Trigonal Zr2ZnC from first principles

This crystal was modelled from Zr2GaC (R-3m) by replacing Ga by Zn.

Method
We optimised the atoms and lattice with plane-wave r2SCAN in our DFT code, keeping the symmetry. For comparison we relaxed it with PBEsol (our DFT code).

Computing times, on virtual CPUs of a shared AMD EPYC server
Method | k-points | One run
r2SCAN (our DFT code) | 13×13×13 | 52 s on 1 CPU
PBEsol (our DFT code) | 13×13×13 | 24 s on 1 CPU
LAK (VASP) | 13×13×13 | not given
HSE06 (our DFT code) | 11×11×11 | 28 s on 8 CPUs
HSEsol (our DFT code) | 11×11×11 | 26 s on 8 CPUs
One run is the wall time to compute the 4-atom cell from scratch, at fixed geometry with those k-points, plus any analysis of its bands, orbitals and charges, which differs between methods.

The formation energy's elemental references include diamond-cubic C. The plasma energy is the unscreened one, from the bands' slopes on the Fermi surface, which was sampled on a fine grid of its own, and not on the k-mesh. It is not the plasmon's energy, which is shifted by transitions between bands. Among metals that have been measured, Drude fits to optical data mostly come within 10% of such values for simple and noble metals. They are up to about 40% lower for transition metals and their compounds, and lower still for strongly correlated ones. The mean over directions is a root mean square. The resistivity is only the part that phonons cause in a perfect, ordered crystal, by the Boltzmann equation with harmonic phonons and no thermal expansion. In tests, half of 74 compounds measured 1.1 to 2 times r2SCAN's value, or 1.2 to 2.1 times PBEsol's, in part from their defects. A quarter measured more, carbides often several times as much, and a few about a third less than was computed. The mean over directions is the inverse of the mean conductivity, and is near a polycrystal's value.

Properties
Property | r2SCAN | PBEsol
Formation energy (eV/atom) | −0.676 | −0.614
Volume per atom (Å³) | 16.68 | 16.24
Resistivity from phonons at 300 K (mean over directions), in μΩ cm | 24.8 | 21.6
Drude plasma energy (mean over directions), in eV | 3.76 | 3.62

It has no band gap in r2SCAN, and the states at the Fermi level are mainly Zr d. It has none in HSE06 or HSEsol either.

Stability
At 0 K, r2SCAN finds no imaginary vibration in a supercell of 500 atoms.

Structure
The crystal is trigonal (R-3m). Its primitive cell in POSCAR format:
Zr2ZnC
1.0
-3.3229 0 0
1.6614 -2.8777 0
1.6614 0.9592 6.9793
C Zn Zr
1 1 2
Direct
0 0.5 0.5
0 0 0
0.4556 0.2278 0.6834
0.5444 0.7722 0.3166